Relaxed structures: C

One point defect at a time was put into pure C: C vacancy (site 1 of 2); C vacancy (site 2 of 2); H interstitial. The perfect cell has 36 atoms. Its lattice was held, and the atoms relaxed.

A neutral C vacancy (site 2 of 2) in C (P63/mmc), 36-atom cell, spin-polarized, relaxed in rev-vdW-DF2 (VASP):
{"group": "R3m", "cell": {"a": 7.397, "c": 19.917}, "sites": [["C", "3a", 0, 0, 0.3611], ["C", "3a", 0, 0, 0.6944], ["C", "9b", 0.1111, 0.2222, 0.1944], ["C", "9b", 0.1111, 0.5555, 0.1944], ["C", "9b", 0.1111, 0.2222, 0.8612], ["C", "9b", 0.2189, 0.4377, 0.6944], ["C", "9b", 0.2206, 0.1103, 0.3611], ["C", "9b", 0.2215, 0.1108, 0.6944], ["C", "9b", 0.2222, 0.1111, 0.8612], ["C", "9b", 0.2222, 0.1111, 0.1944], ["C", "9b", 0.2222, 0.4444, 0.1944], ["C", "18c", 0.0017, 0.3368, 0.6944]]}
